Relaxed structures: HfTiS4

Biaxial strain was applied to HfTiS4 in the (100) plane. Positive strain is tensile. The atoms and the rest of the lattice relaxed, so that the only stress is the imposed one.

HfTiS4 (I-4m2), unstable to distortion according to a learned potential, relaxed in r2SCAN (VASP):
{"group": "I-4m2", "cell": {"a": 4.937, "c": 10.754}, "sites": [["Hf", "2d", 0, 0.5, 0.75], ["S", "4e", 0, 0, 0.2227], ["S", "4f", 0, 0.5, 0.5173], ["Ti", "2a", 0, 0, 0]]}

HfTiS4 (I-4m2), unstable to distortion according to a learned potential, relaxed in LAK (VASP):
{"group": "I-4m2", "cell": {"a": 4.954, "c": 11.187}, "sites": [["Hf", "2d", 0, 0.5, 0.75], ["S", "4e", 0, 0, 0.2151], ["S", "4f", 0, 0.5, 0.5246], ["Ti", "2a", 0, 0, 0]]}

HfTiS4 (I-4m2), +0.5% biaxial strain in the (100) plane, relaxed in r2SCAN (VASP):
{"group": "Imm2", "cell": {"a": 4.927, "b": 4.962, "c": 10.807}, "sites": [["Hf", "2a", 0, 0, 0.249], ["S", "2a", 0, 0, 0.0181], ["S", "2a", 0, 0, 0.4814], ["S", "2b", 0, 0.5, 0.2221], ["S", "2b", 0, 0.5, 0.7787], ["Ti", "2b", 0, 0.5, 0.0007]]}

HfTiS4 (I-4m2), +0.5% biaxial strain in the (100) plane, relaxed in PBE (Quantum ESPRESSO):
{"group": "Imm2", "cell": {"a": 4.941, "b": 4.978, "c": 10.964}, "sites": [["Hf", "2a", 0, 0, 0.2487], ["S", "2a", 0, 0, 0.0195], ["S", "2a", 0, 0, 0.4798], ["S", "2b", 0, 0.5, 0.2198], ["S", "2b", 0, 0.5, 0.7813], ["Ti", "2b", 0, 0.5, 0.0009]]}

HfTiS4 (I-4m2), +1% biaxial strain in the (100) plane, relaxed in r2SCAN (VASP):
{"group": "Imm2", "cell": {"a": 4.916, "b": 4.987, "c": 10.861}, "sites": [["Hf", "2a", 0, 0, 0.248], ["S", "2a", 0, 0, 0.0188], ["S", "2a", 0, 0, 0.4801], ["S", "2b", 0, 0.5, 0.2215], ["S", "2b", 0, 0.5, 0.7801], ["Ti", "2b", 0, 0.5, 0.0015]]}

HfTiS4 (I-4m2), +1% biaxial strain in the (100) plane, relaxed in PBE (Quantum ESPRESSO):
{"group": "Imm2", "cell": {"a": 4.929, "b": 5.003, "c": 11.018}, "sites": [["Hf", "2b", 0, 0.5, 0.2475], ["S", "2a", 0, 0, 0.2193], ["S", "2a", 0, 0, 0.7829], ["S", "2b", 0, 0.5, 0.0202], ["S", "2b", 0, 0.5, 0.4783], ["Ti", "2a", 0, 0, 0.0019]]}

HfTiS4 (I-4m2), +1.5% biaxial strain in the (100) plane, relaxed in r2SCAN (VASP):
{"group": "Imm2", "cell": {"a": 4.904, "b": 5.011, "c": 10.915}, "sites": [["Hf", "2a", 0, 0, 0.247], ["S", "2a", 0, 0, 0.0195], ["S", "2a", 0, 0, 0.4788], ["S", "2b", 0, 0.5, 0.2209], ["S", "2b", 0, 0.5, 0.7816], ["Ti", "2b", 0, 0.5, 0.0023]]}

HfTiS4 (I-4m2), +1.5% biaxial strain in the (100) plane, relaxed in PBE (Quantum ESPRESSO):
{"group": "Imm2", "cell": {"a": 4.915, "b": 5.027, "c": 11.073}, "sites": [["Hf", "2b", 0, 0.5, 0.2461], ["S", "2a", 0, 0, 0.2188], ["S", "2a", 0, 0, 0.7846], ["S", "2b", 0, 0.5, 0.0208], ["S", "2b", 0, 0.5, 0.4769], ["Ti", "2a", 0, 0, 0.0029]]}

HfTiS4 (I-4m2), +1.5% biaxial strain in the (100) plane, relaxed in LAK (VASP):
{"group": "Imm2", "cell": {"a": 4.904, "b": 5.028, "c": 11.358}, "sites": [["Hf", "2a", 0, 0, 0.246], ["S", "2a", 0, 0, 0.0263], ["S", "2a", 0, 0, 0.4713], ["S", "2b", 0, 0.5, 0.2138], ["S", "2b", 0, 0.5, 0.7894], ["Ti", "2b", 0, 0.5, 0.0032]]}

HfTiS4 (I-4m2), +1.5% biaxial strain in the (100) plane, other dimensions held, relaxed in r2SCAN (VASP):
{"group": "Imm2", "cell": {"a": 4.937, "b": 5.011, "c": 10.915}, "sites": [["Hf", "2b", 0, 0.5, 0.248], ["S", "2a", 0, 0, 0.2204], ["S", "2a", 0, 0, 0.7811], ["S", "2b", 0, 0.5, 0.02], ["S", "2b", 0, 0.5, 0.479], ["Ti", "2a", 0, 0, 0.0015]]}

HfTiS4 (I-4m2), +1.5% biaxial strain in the (100) plane, other dimensions held, relaxed in PBE (Quantum ESPRESSO):
{"group": "Imm2", "cell": {"a": 4.953, "b": 5.027, "c": 11.073}, "sites": [["Hf", "2a", 0, 0, 0.2476], ["S", "2a", 0, 0, 0.0215], ["S", "2a", 0, 0, 0.4771], ["S", "2b", 0, 0.5, 0.2181], ["S", "2b", 0, 0.5, 0.7839], ["Ti", "2b", 0, 0.5, 0.0018]]}
